Relaxed structures: NbIr

In NbIr, one Nb atom in 16 was replaced by Ba, Gd or Er. All runs used one cell of 32 atoms, in which the atoms and the lattice relaxed.

NbIr (P4/mmm), relaxed in PBEsol:
{"group": "P4/mmm", "cell": {"a": 2.84, "c": 3.858}, "sites": [["Ir", "1d", 0.5, 0.5, 0.5], ["Nb", "1a", 0, 0, 0]]}

Ba substituting for Nb in NbIr (P4/mmm), 1 in 16, relaxed in PBEsol:
{"group": "I4/mmm", "cell": {"a": 8.099, "c": 15.528}, "sites": [["Ba", "2a", 0, 0, 0], ["Ir", "16n", 0, 0.2488, 0.3741], ["Ir", "16n", 0, 0.2597, 0.1306], ["Nb", "2b", 0, 0, 0.5], ["Nb", "4c", 0, 0.5, 0], ["Nb", "4d", 0, 0.5, 0.25], ["Nb", "4e", 0, 0, 0.2489], ["Nb", "8f", 0.25, 0.25, 0.25], ["Nb", "8h", 0.2365, 0.2365, 0.5]]}

Ba substituting for Nb in NbIr (P4/mmm), 1 in 16, relaxed in r2SCAN:
{"group": "I4/mmm", "cell": {"a": 8.173, "c": 15.572}, "sites": [["Ba", "2a", 0, 0, 0], ["Ir", "16n", 0, 0.2486, 0.3735], ["Ir", "16n", 0, 0.2608, 0.1311], ["Nb", "2b", 0, 0, 0.5], ["Nb", "4c", 0, 0.5, 0], ["Nb", "4d", 0, 0.5, 0.25], ["Nb", "4e", 0, 0, 0.249], ["Nb", "8f", 0.25, 0.25, 0.25], ["Nb", "8h", 0.235, 0.235, 0.5]]}

Gd substituting for Nb in NbIr (P4/mmm), 1 in 16, spin-polarized, relaxed in PBEsol:
{"group": "I4/mmm", "cell": {"a": 8.096, "c": 15.413}, "sites": [["Gd", "2a", 0, 0, 0], ["Ir", "16n", 0, 0.2484, 0.3729], ["Ir", "16n", 0, 0.2568, 0.1273], ["Nb", "2b", 0, 0, 0.5], ["Nb", "4c", 0, 0.5, 0], ["Nb", "4d", 0, 0.5, 0.25], ["Nb", "4e", 0, 0, 0.2465], ["Nb", "8f", 0.25, 0.25, 0.25], ["Nb", "8h", 0.2377, 0.2377, 0.5]]}

Gd substituting for Nb in NbIr (P4/mmm), 1 in 16, spin-polarized, relaxed in r2SCAN:
{"group": "I4/mmm", "cell": {"a": 8.159, "c": 15.469}, "sites": [["Gd", "2a", 0, 0, 0], ["Ir", "16n", 0, 0.2483, 0.3725], ["Ir", "16n", 0, 0.2573, 0.1274], ["Nb", "2b", 0, 0, 0.5], ["Nb", "4c", 0, 0.5, 0], ["Nb", "4d", 0, 0.5, 0.25], ["Nb", "4e", 0, 0, 0.2463], ["Nb", "8f", 0.25, 0.25, 0.25], ["Nb", "8h", 0.2364, 0.2364, 0.5]]}
